Computed properties of SiWN2 (P3m1)

This crystal was modelled from TiWN2 (P3m1; itself made from WN by substitution) by replacing Ti by Si.

Method
VASP relaxed the cell in PBE, with PBE PAW potentials (N, Si, W_sv), a 520 eV cutoff, Gaussian smearing of 0.1 eV. A copy was also relaxed with the machine-learned potential PET-OMat-S.

Computing times, on virtual CPUs of a shared server
Method | k-points | One run
PBE (VASP) | 15×15×7 | 43 s on 1 CPU
PET-OMat-S | n/a | under 1 s on 1 CPU
One run is the wall time to compute the 4-atom cell from scratch, at fixed geometry with those k-points, plus any analysis of its bands, orbitals and charges, which differs between methods.

The density of states is a broadened average over interpolated bands, and can be 20% or more from the value at the Fermi level itself.

Structure
The crystal is trigonal (P3m1). Its primitive cell in fractional coordinates:
a, b, c = 2.896, 2.896, 5.823 Å; α, β, γ = 90°, 90°, 120°
N 0.3333 0.6667 0.965
N 0.6667 0.3333 0.5712
Si 0.6667 0.3333 0.8656
W 0.3333 0.6667 0.3482

Properties
Method | Formation energy (eV/atom) | Volume per atom (Å³) | Bulk modulus (GPa) | Density of states at E_F (states/eV per atom)
PBE | −0.559 | 10.57 | n/a | 0.09
PET-OMat-S | −0.602 | 10.56 | 278 | n/a

It has no band gap in PBE, and the states at the Fermi level are mainly W d.

Stability
At 0 K, PET-OMat-S finds no imaginary vibration in a supercell of 16 atoms.